Relaxed structures: Sr2TiSnO6

Biaxial strain was applied to Sr2TiSnO6 in the (110) plane. Positive strain is tensile. The atoms and the rest of the lattice relaxed, so that the only stress is the imposed one.

Sr2TiSnO6 (P4/m), -0.75% biaxial strain in the (110) plane, relaxed in PBE (VASP):
{"group": "P2/m", "cell": {"a": 5.642, "b": 4.044, "c": 5.647, "beta": 90.71}, "sites": [["O", "1a", 0, 0, 0], ["O", "1g", 0.5, 0, 0.5], ["O", "2n", 0.207, 0.5, 0.7203], ["O", "2n", 0.2804, 0.5, 0.2063], ["Sn", "1h", 0.5, 0.5, 0.5], ["Sr", "1c", 0, 0, 0.5], ["Sr", "1d", 0.5, 0, 0], ["Ti", "1b", 0, 0.5, 0]]}

Sr2TiSnO6 (P4/m), -1.5% biaxial strain in the (110) plane, relaxed in PBE (VASP):
{"group": "P2/m", "cell": {"a": 5.634, "b": 4.013, "c": 5.643, "beta": 91.44}, "sites": [["O", "1a", 0, 0, 0], ["O", "1g", 0.5, 0, 0.5], ["O", "2n", 0.208, 0.5, 0.7212], ["O", "2n", 0.2802, 0.5, 0.2065], ["Sn", "1h", 0.5, 0.5, 0.5], ["Sr", "1c", 0, 0, 0.5], ["Sr", "1d", 0.5, 0, 0], ["Ti", "1b", 0, 0.5, 0]]}

Sr2TiSnO6 (P4/m), -2.25% biaxial strain in the (110) plane, relaxed in PBE (VASP) (doubtful):
{"group": "P2/m", "cell": {"a": 5.626, "b": 3.983, "c": 5.64, "beta": 92.19}, "sites": [["O", "1a", 0, 0, 0], ["O", "1g", 0.5, 0, 0.5], ["O", "2n", 0.209, 0.5, 0.722], ["O", "2n", 0.2802, 0.5, 0.2066], ["Sn", "1h", 0.5, 0.5, 0.5], ["Sr", "1c", 0, 0, 0.5], ["Sr", "1d", 0.5, 0, 0], ["Ti", "1b", 0, 0.5, 0]]}

Sr2TiSnO6 (P4/m), -2.25% biaxial strain in the (110) plane, other dimensions held, relaxed in PBE (VASP):
{"group": "P2/m", "cell": {"a": 5.588, "b": 3.983, "c": 5.588, "beta": 91.3}, "sites": [["O", "1a", 0, 0, 0], ["O", "1g", 0.5, 0, 0.5], ["O", "2n", 0.2064, 0.5, 0.7195], ["O", "2n", 0.2819, 0.5, 0.2049], ["Sn", "1h", 0.5, 0.5, 0.5], ["Sr", "1c", 0, 0, 0.5], ["Sr", "1d", 0.5, 0, 0], ["Ti", "1b", 0, 0.5, 0]]}
